Computed properties of Co4Fe2AlGe (P4/nmm)

This crystal was built from Co2FeSi (Fm-3m) by making a 2 + 2 superlattice of Si and Ge (001) planes (on the ordered crystal's own axes), then replacing Si by Al.

How was it computed?
VASP relaxed the cell in PBE, with PBE PAW potentials (Al, Fe, Co, Ge_d), a 500 eV cutoff, Gaussian smearing of 0.1 eV. A copy was also relaxed with the machine-learned potential PET-OMat-S.

Computing times, on virtual CPUs of a shared server
Method | k-points | One run
PBE (VASP) | 9×9×3 | 2.9 min on 12 CPUs
PET-OMat-S | n/a | under 1 s on 1 CPU
One run is the wall time to compute the 16-atom cell from scratch, at fixed geometry with those k-points, plus any analysis of its bands, orbitals and charges, which differs between methods.

The density of states is a broadened average over interpolated bands, and can be 20% or more from the value at the Fermi level itself. The orbitals' densities at the program's own Fermi level add up to more than the PBE density of states. Two such values in three are over 10% too low, and some by half. The spins were started parallel, and another order may lie lower. A review of the runs doubts the density of states, as the average over energy may be far from the value at the Fermi level itself, and can even change the other way.

Where are the atoms?
The crystal is tetragonal (P4/nmm). Its primitive cell in POSCAR format:
Co4Fe2AlGe
1.0
4.0468 0 0
0 4.0468 0
0 0 11.4281
Ge Al Fe Co
2 2 4 8
Direct
0.5 0.5 0.9994
0 0 0.2506
0.5 0.5 0.5003
0 0 0.7497
0 0 0.9981
0 0 0.5021
0.5 0.5 0.2519
0.5 0.5 0.7479
0 0.5 0.125
0 0.5 0.625
0.5 0 0.374
0.5 0 0.876
0.5 0 0.125
0.5 0 0.625
0 0.5 0.374
0 0.5 0.876

What does the calculation predict?
Property | Method and value
Formation energy (eV/atom) | PBE gives −0.274, PET-OMat-S gives −0.271
Spin moment per atom (μB) | PBE gives 1.35
Volume per atom (Å³) | PBE gives 11.70, PET-OMat-S gives 11.67
Bulk modulus (GPa) | PET-OMat-S gives 188
Density of states within 0.4 eV of E_F (states/eV per atom) | PBE gives 0.51

It has no band gap in PBE, and the states at the Fermi level are mainly Co d and Fe d.

What is known of its stability?
At 0 K, PET-OMat-S finds no imaginary vibration in a supercell of 64 atoms.